Magnetic moments of RbV2F7 (Cmmm)

The starting structure is that of KTi2F7 (Cmmm), with Ti replaced by V, and K replaced by Rb.

Method
VASP relaxed the atoms and the lattice in PBE+U, with PBE PAW potentials (F, V_pv, Rb_sv), a 520 eV cutoff, Gaussian smearing of 0.05 eV, U = 3.25 eV on V d and 4×4×3 k-points along the computed cell's own vectors. r2SCAN was run once at that geometry, with no U, from the same starting spins. The spins are collinear and spin–orbit coupling is left out, so no moment has an orbital part. An atom's moment is the part within a sphere round it, so the atoms' moments needn't add up to the cell's. In a test, such moments on V to Ni lay typically 0.2 to 0.4 μB from measured ordered moments. In a test, a search of spin orders like the one below ended with antiparallel spins for three in four known antiferromagnets, and with parallel ones for seven in eight ferromagnets.

Computing times, on virtual CPUs of a shared server
Method | k-points | Work | Runs | Total CPU time
PBE+U (VASP) | 4×4×3 | 1 cell of 20 atoms, relaxed | 8 | 2.9 h
r2SCAN (VASP) | 4×4×3 | 1 cell of 20 atoms, fixed geometry | 1 | 49 min
A total includes any relaxation, mostly from another method's geometry, and further runs for band edges, spin states, other properties or references, whose cells and meshes can differ.

The PBE+U formation energy is against the pure elements, each relaxed by the same method but with no U on V. It includes the fitted corrections of Wang et al. (2021) that the Materials Project uses: −0.462 eV for each F and −1.700 eV for each V. In a test on known compounds, such values lay typically 0.05 eV per atom from measured enthalpies, and over 0.18 in one case of ten. It doesn't show whether the crystal is stable against other compounds.

Results
Net spin moment of the 20-atom cell: PBE+U gives 0.00 μB, r2SCAN gives 0.00 μB
Formation energy: PBE+U gives −3.194 eV/atom
Volume: PBE+U gives 13.79 Å³ per atom

In PBE+U the state given has antiparallel spins that cancel, and a gap at the computed k-points. Its spins started with sizes of 3 μB on V. The cell was doubled to hold this order. The crystal was first relaxed from a start with parallel spins, and two other patterns of signs were then tried at that geometry. The lower lay 20 meV per atom of V below the first state, so it was relaxed in its turn and is the one given. The first had parallel spins, with a net moment of 8.00 μB for this cell. An order that wasn't tried may lie lower. The relaxation kept the symmetry of the atoms and their starting spins. Any distortions of under 0.02 Å were then averaged out.

Structure
The crystal is orthorhombic (Cmmm). Its 20-atom cell in fractional coordinates:
a, b, c = 6.21, 6.21, 8.115 Å; α, β, γ = 90°, 90°, 118.19°
F 0.9592 0.6621 0.25
F 0.695 0.305 0
F 0.6621 0.9592 0.25
F 0.5 0.5 0.25
F 0.3379 0.0408 0.25
F 0.305 0.695 0
F 0.0408 0.3379 0.25
F 0.9592 0.6621 0.75
F 0.695 0.305 0.5
F 0.6621 0.9592 0.75
F 0.5 0.5 0.75
F 0.3379 0.0408 0.75
F 0.305 0.695 0.5
F 0.0408 0.3379 0.75
V 0.6916 0.3084 0.25
V 0.3084 0.6916 0.25
V 0.6916 0.3084 0.75
V 0.3084 0.6916 0.75
Rb 0 0 0
Rb 0 0 0.5

Spin moments in μB, in the same order of atoms:
PBE+U: 0.00 0.00 0.00 0.00 0.00 0.00 0.00 0.00 0.00 0.00 0.00 0.00 0.00 0.00 1.91 −1.91 −1.91 1.91 0.00 0.00
r2SCAN: 0.00 0.00 0.00 0.00 0.00 0.00 0.00 0.00 0.00 0.00 0.00 0.00 0.00 0.00 1.87 −1.87 −1.87 1.87 0.00 0.00